Relaxed structures: TaSiC2

One point defect at a time was put into TaSiC2: Si vacancy; Ta vacancy. The perfect cell has 28 atoms. Its lattice was held, and the atoms relaxed.

A neutral Si vacancy in TaSiC2 (R3m), 28-atom cell, relaxed in PBEsol (GPAW):
{"group": "R3", "cell": {"a": 8.445, "c": 16.566}, "sites": [["C", "3a", 0, 0, 0.2278], ["C", "3a", 0, 0, 0.7184], ["C", "9b", 0.0431, 0.231, 0.9101], ["C", "9b", 0.0498, 0.4425, 0.069], ["C", "9b", 0.137, 0.7044, 0.7242], ["C", "9b", 0.1382, 0.7165, 0.2391], ["Si", "9b", 0.0388, 0.2329, 0.0259], ["Si", "9b", 0.1408, 0.711, 0.357], ["Ta", "3a", 0, 0, 0.8487], ["Ta", "9b", 0.0486, 0.2395, 0.5208], ["Ta", "9b", 0.1466, 0.722, 0.8527]]}

A neutral Ta vacancy in TaSiC2 (R3m), 28-atom cell, relaxed in PBEsol (GPAW):
{"group": "R3", "cell": {"a": 8.445, "c": 16.566}, "sites": [["C", "3a", 0, 0, 0.099], ["C", "3a", 0, 0, 0.5767], ["C", "9b", 0.047, 0.2468, 0.7656], ["C", "9b", 0.0494, 0.2402, 0.2494], ["C", "9b", 0.1367, 0.7088, 0.0973], ["C", "9b", 0.1439, 0.715, 0.5828], ["Si", "3a", 0, 0, 0.216], ["Si", "9b", 0.0475, 0.2376, 0.8797], ["Si", "9b", 0.1451, 0.711, 0.2165], ["Ta", "9b", 0.0448, 0.24, 0.3783], ["Ta", "9b", 0.1452, 0.7207, 0.7127]]}
